Crystal record: TaNb3S8 (P2/m)

The starting structure is that of NbS2 (R-3m), with 1/4 of the Nb replaced by Ta in one ordered arrangement.

How was it computed?
The geometry is from PBE+D3(BJ) (VASP, 450 eV cutoff) under symmetry constraints.

Computing times, on virtual CPUs of a shared server
Method | k-points | One run
PBE+D3(BJ) (VASP) | 5×9×3 | 4.7 min on 2 CPUs
One run is the wall time to compute the 12-atom cell from scratch, at fixed geometry with those k-points, plus any analysis of its bands, orbitals and charges, which differs between methods.

The density of states is a broadened average over interpolated bands, and can be 20% or more from the value at the Fermi level itself. The formation energy's elemental references include the S8 molecule.

Where are the atoms?
The crystal is monoclinic (P2/m). Its primitive cell in extended XYZ format, in Å:
12
Lattice="5.7542 0 0.0005 0 3.325 0 -1.9415 0 11.8798" pbc="T T T"
S -0.01 0 4.389
S 1.909 0 1.551
S 1.904 0 10.33
S 3.823 0 7.492
S -0.99 1.662 10.332
S 0.946 1.662 7.492
S 2.866 1.662 4.388
S 4.802 1.662 1.549
Nb 1.906 0 5.94
Nb -0.971 1.662 5.94
Nb 2.877 1.662 0
Ta 0 0 0

What does the calculation predict?
Property | PBE+D3(BJ)
Formation energy (eV/atom) | −1.132
Volume per atom (Å³) | 18.94
Density of states within 0.4 eV of E_F (states/eV per atom) | 0.48

It has no band gap in PBE+D3(BJ), and the states at the Fermi level are mainly Nb d and S p. The tight-binding model GFN1-xTB disagrees on the density of states within 0.4 eV of E_F, giving 0.89 states/eV per atom.